Monoclinic Ni2AuAgSn4 from first principles

The starting structure is that of NiAuSn2 (P-3m1), with 1/2 of the Au replaced by Ag in one ordered arrangement.

The DFT code relaxed the cell in r2SCAN, with the DFT code's soft PAW datasets, plane waves to 500 eV, Gaussian smearing of 0.1 eV. A copy was also relaxed with the hybrid HSE06, PBEsol and the machine-learned potential PET-OMat-S.

Computing times, on virtual CPUs of a shared AMD EPYC server
Method | k-points | One run
r2SCAN | 7×9×5 | 2.2 min on 1 CPU
PBEsol | 7×9×5 | 84 s on 1 CPU
r2SCAN+rVV10 | 7×9×5 | 84 s on 1 CPU
HSE06 | 6×7×4 | 63 s on 4 CPUs
PET-OMat-S | n/a | under 1 s on 1 CPU
PBEsol+DMFT (w2dynamics) | 8×6×6 | not given
One run is the wall time to compute the 8-atom cell from scratch, at fixed geometry with those k-points, plus any analysis of its bands, orbitals and charges, which differs between methods. DMFT's k-points and times are for primitive cells, which can have fewer atoms, and one run covers its bands and all the iterations of its loop.

The properties listed below are for a state with no moment on Ni. HSE06 tends to make a metal's bands too wide and its moments too large, so a GGA is often nearer to measurement. The density of states is a broadened average over interpolated bands, and can be 20% or more from the value at the Fermi level itself.

The crystal is monoclinic (P2/m). Its primitive cell in fractional coordinates:
a, b, c = 5.376, 4.102, 7.124 Å; α, β, γ = 90°, 90.03°, 90°
Ni 0 0 0
Ni 0 0.5 0.5
Ag 0.5 0 0
Sn 0.7942 0.5 0.8324
Sn 0.2058 0.5 0.1676
Sn 0.794 0 0.3339
Sn 0.206 0 0.6661
Au 0.5 0.5 0.5

Property | Method and value
Formation energy (eV/atom) | r2SCAN gives −0.129, HSE06 gives −0.170, PBEsol gives −0.219, PET-OMat-S gives −0.169
Volume per atom (Å³) | r2SCAN gives 19.63, HSE06 gives 19.56, PBEsol gives 19.25, PET-OMat-S gives 20.27
Bulk modulus (GPa) | r2SCAN gives 101, HSE06 gives 99, PBEsol gives 106, PET-OMat-S gives 81
Density of states at E_F (states/eV per atom) | r2SCAN gives 0.42, HSE06 gives 0.30, PBEsol gives 0.44
Shear modulus (GPa) | r2SCAN gives 38, PBEsol gives 39, PET-OMat-S gives 32
Debye temperature from elasticity (K) | r2SCAN gives 248, PBEsol gives 249, PET-OMat-S gives 230

It has no band gap in r2SCAN, and the states at the Fermi level are mainly Sn p and Ni d. It has none in HSE06 either. Dynamical mean-field theory (PBEsol+DMFT in w2dynamics; U = 8.5 eV and J = 0.93 eV on Ni d) describes the paramagnet at 600 K. Such results depend on U and J. The paramagnet is a Fermi liquid. It has a mass enhancement of 1.1 and no large unscreened d moment.

At 0 K, PBEsol finds no imaginary vibration at the zone centre.